Triclinic Te2As2S from first principles

The starting structure is a calculated one from the Alexandria database (agm005914926).

How was it computed?
The geometry is from r2SCAN+D3(BJ) (our DFT code, 500 eV cutoff) under symmetry constraints. Single-point runs followed with the hybrid HSE06+D3(BJ) (our DFT code) and the hybrid HISS (our DFT code). Values from rVV10 (our DFT code) follow a separate relaxation.

Computing times, on virtual CPUs of a shared AMD EPYC server
Method | k-points | One run
r2SCAN+D3(BJ) (our DFT code) | 6×6×5 | 1.9 min on 2 CPUs
r2SCAN+D3(BJ) (VASP) | 6×6×5 | not given
rVV10 (our DFT code) | 6×6×5 | 74 s on 2 CPUs
r2SCAN+D3(BJ)-ATM (our DFT code) | 6×6×5 | 85 s on 2 CPUs
mBEEF (VASP) | 6×6×5 | not given
HISS (our DFT code) | 3×3×2 | 1.9 min on 1 CPU
HSE06+D3(BJ) (our DFT code) | 3×3×2 | 98 s on 1 CPU
One run is the wall time to compute the 10-atom cell from scratch, at fixed geometry with those k-points, plus any analysis of its bands, orbitals and charges, which differs between methods. Semilocal runs correct the energies, forces and stresses of HISS (our DFT code) and HSE06+D3(BJ) (our DFT code) for a coarse k-mesh, and a single run's time leaves them out.

Spin-orbit coupling is left out of the properties listed below, though the crystal holds Te. The formation energy's elemental references include the S8 molecule. HISS is a doubly range-separated hybrid on PBE, with exact exchange only at middle range. The HSE06+D3(BJ) k-mesh is coarse, which can put its gap about 0.05 eV off.

Where are the atoms?
The crystal is triclinic (P-1). Its primitive cell in POSCAR format:
Te2As2S
1.0
5.8689 -0.1254 -0.1101
2.4142 6.4272 0.5338
2.4698 2.8491 7.6338
S As Te
2 4 4
Direct
0.2033 0.765 0.3754
0.7967 0.235 0.6246
0.083 0.155 0.2504
0.917 0.845 0.7496
0.2963 0.706 0.119
0.7037 0.294 0.881
0.1704 0.2584 0.8989
0.8296 0.7416 0.1011
0.46 0.2537 0.2909
0.54 0.7463 0.7091

What is known of its stability?
At 0 K, rVV10 finds no imaginary vibration at the zone centre.

What does the calculation predict?
Property | Method and value
Band gap (eV) | r2SCAN+D3(BJ) gives 0.26, HSE06+D3(BJ) gives 0.47, rVV10 gives 0.18, HISS gives 0.58
Formation energy (eV/atom) | r2SCAN+D3(BJ) gives −0.028, rVV10 gives −0.037
Volume per atom (Å³) | r2SCAN+D3(BJ) gives 28.22, rVV10 gives 29.38
Bulk modulus (GPa) | rVV10 gives 22
Shear modulus (GPa) | rVV10 gives 11
Highest phonon at Γ (cm⁻¹) | rVV10 gives 286